Relaxed structures: NiAl

In NiAl, one Al atom in 18 was replaced by Zn or Ga. All runs used one cell of 36 atoms, in which the atoms and the lattice relaxed.

NiAl (I41/amd), relaxed in r2SCAN:
{"group": "I4_1/amd", "origin": 2, "cell": {"a": 3.467, "c": 7.901}, "sites": [["Al", "4b", 0, 0.25, 0.375], ["Ni", "4a", 0, 0.25, 0.875]]}

NiAl (I41/amd), relaxed in PBEsol:
{"group": "I4_1/amd", "origin": 2, "cell": {"a": 3.465, "c": 7.9}, "sites": [["Al", "4b", 0, 0.25, 0.375], ["Ni", "4a", 0, 0.25, 0.875]]}

NiAl (I41/amd), relaxed in r2SCAN+rVV10:
{"group": "I4_1/amd", "origin": 2, "cell": {"a": 3.461, "c": 7.881}, "sites": [["Al", "4b", 0, 0.25, 0.375], ["Ni", "4a", 0, 0.25, 0.875]]}

NiAl (I41/amd), relaxed in HSE06:
{"group": "I4_1/amd", "origin": 2, "cell": {"a": 3.447, "c": 8.003}, "sites": [["Al", "4b", 0, 0.25, 0.375], ["Ni", "4a", 0, 0.25, 0.875]]}

Zn substituting for Al in NiAl (I41/amd), 1 in 18, relaxed in r2SCAN:
{"group": "I-4m2", "cell": {"a": 10.39, "c": 7.912}, "sites": [["Al", "2c", 0, 0.5, 0.25], ["Al", "8g", 0.166, 0.166, 0], ["Al", "8h", 0.167, 0.333, 0.75], ["Al", "8i", 0, 0.1631, 0.2544], ["Al", "8i", 0, 0.3331, 0.4999], ["Ni", "2a", 0, 0, 0], ["Ni", "2d", 0, 0.5, 0.75], ["Ni", "8g", 0.1684, 0.1684, 0.5], ["Ni", "8h", 0.1663, 0.3337, 0.25], ["Ni", "8i", 0, 0.1702, 0.7526], ["Ni", "8i", 0, 0.334, 0.0012], ["Zn", "2b", 0, 0, 0.5]]}

Zn substituting for Al in NiAl (I41/amd), 1 in 18, relaxed in PBEsol:
{"group": "I-4m2", "cell": {"a": 10.382, "c": 7.908}, "sites": [["Al", "2b", 0, 0, 0.5], ["Al", "8g", 0.167, 0.167, 0], ["Al", "8h", 0.166, 0.334, 0.25], ["Al", "8i", 0, 0.1669, 0.7499], ["Al", "8i", 0, 0.3371, 0.5049], ["Ni", "2a", 0, 0, 0], ["Ni", "2c", 0, 0.5, 0.25], ["Ni", "8g", 0.1663, 0.1663, 0.5], ["Ni", "8h", 0.1683, 0.3317, 0.75], ["Ni", "8i", 0, 0.1661, 0.2512], ["Ni", "8i", 0, 0.3298, 0.0026], ["Zn", "2d", 0, 0.5, 0.75]]}

Zn substituting for Al in NiAl (I41/amd), 1 in 18, relaxed in r2SCAN+rVV10:
{"group": "I-4m2", "cell": {"a": 10.369, "c": 7.889}, "sites": [["Al", "2c", 0, 0.5, 0.25], ["Al", "8g", 0.1661, 0.1661, 0], ["Al", "8h", 0.167, 0.333, 0.75], ["Al", "8i", 0, 0.1631, 0.2545], ["Al", "8i", 0, 0.3331, 0.4999], ["Ni", "2a", 0, 0, 0], ["Ni", "2d", 0, 0.5, 0.75], ["Ni", "8g", 0.1683, 0.1683, 0.5], ["Ni", "8h", 0.1663, 0.3337, 0.25], ["Ni", "8i", 0, 0.1701, 0.7525], ["Ni", "8i", 0, 0.3339, 0.0012], ["Zn", "2b", 0, 0, 0.5]]}

Zn substituting for Al in NiAl (I41/amd), 1 in 18, relaxed in HSE06:
{"group": "I-4m2", "cell": {"a": 10.327, "c": 8.026}, "sites": [["Al", "2d", 0, 0.5, 0.75], ["Al", "8g", 0.1658, 0.1658, 0.5], ["Al", "8h", 0.1671, 0.3329, 0.25], ["Al", "8i", 0, 0.1635, 0.7545], ["Al", "8i", 0, 0.3329, 0.0002], ["Ni", "2b", 0, 0, 0.5], ["Ni", "2c", 0, 0.5, 0.25], ["Ni", "8g", 0.1693, 0.1693, 0], ["Ni", "8h", 0.1662, 0.3338, 0.75], ["Ni", "8i", 0, 0.1702, 0.253], ["Ni", "8i", 0, 0.3342, 0.5012], ["Zn", "2a", 0, 0, 0]]}

Ga substituting for Al in NiAl (I41/amd), 1 in 18, relaxed in r2SCAN:
{"group": "I-4m2", "cell": {"a": 10.407, "c": 7.898}, "sites": [["Al", "2d", 0, 0.5, 0.75], ["Al", "8g", 0.1668, 0.1668, 0.5], ["Al", "8h", 0.1667, 0.3333, 0.25], ["Al", "8i", 0, 0.166, 0.7506], ["Al", "8i", 0, 0.334, 0.9998], ["Ga", "2a", 0, 0, 0], ["Ni", "2b", 0, 0, 0.5], ["Ni", "2c", 0, 0.5, 0.25], ["Ni", "8g", 0.1668, 0.1668, 0], ["Ni", "8h", 0.1666, 0.3334, 0.75], ["Ni", "8i", 0, 0.1682, 0.2515], ["Ni", "8i", 0, 0.3333, 0.5002]]}

Ga substituting for Al in NiAl (I41/amd), 1 in 18, relaxed in PBEsol:
{"group": "I-4m2", "cell": {"a": 10.398, "c": 7.896}, "sites": [["Al", "2c", 0, 0.5, 0.25], ["Al", "8g", 0.1668, 0.1668, 0], ["Al", "8h", 0.1667, 0.3333, 0.75], ["Al", "8i", 0, 0.1659, 0.2507], ["Al", "8i", 0, 0.3339, 0.4998], ["Ga", "2b", 0, 0, 0.5], ["Ni", "2a", 0, 0, 0], ["Ni", "2d", 0, 0.5, 0.75], ["Ni", "8g", 0.1667, 0.1667, 0.5], ["Ni", "8h", 0.1667, 0.3333, 0.25], ["Ni", "8i", 0, 0.1682, 0.7515], ["Ni", "8i", 0, 0.3334, 0.0002]]}

Ga substituting for Al in NiAl (I41/amd), 1 in 18, relaxed in r2SCAN+rVV10:
{"group": "I-4m2", "cell": {"a": 10.386, "c": 7.877}, "sites": [["Al", "2c", 0, 0.5, 0.25], ["Al", "8g", 0.1668, 0.1668, 0], ["Al", "8h", 0.1667, 0.3333, 0.75], ["Al", "8i", 0, 0.166, 0.2506], ["Al", "8i", 0, 0.334, 0.4998], ["Ga", "2b", 0, 0, 0.5], ["Ni", "2a", 0, 0, 0], ["Ni", "2d", 0, 0.5, 0.75], ["Ni", "8g", 0.1668, 0.1668, 0.5], ["Ni", "8h", 0.1666, 0.3334, 0.25], ["Ni", "8i", 0, 0.1681, 0.7514], ["Ni", "8i", 0, 0.3333, 0.0002]]}

Ga substituting for Al in NiAl (I41/amd), 1 in 18, relaxed in HSE06:
{"group": "I-4m2", "cell": {"a": 10.346, "c": 8.003}, "sites": [["Al", "2d", 0, 0.5, 0.75], ["Al", "8g", 0.1667, 0.1667, 0.5], ["Al", "8h", 0.1668, 0.3332, 0.25], ["Al", "8i", 0, 0.1661, 0.7506], ["Al", "8i", 0, 0.3339, 0.9999], ["Ga", "2a", 0, 0, 0], ["Ni", "2b", 0, 0, 0.5], ["Ni", "2c", 0, 0.5, 0.25], ["Ni", "8g", 0.1673, 0.1673, 0], ["Ni", "8h", 0.1665, 0.3335, 0.75], ["Ni", "8i", 0, 0.1682, 0.2515], ["Ni", "8i", 0, 0.3335, 0.5002]]}
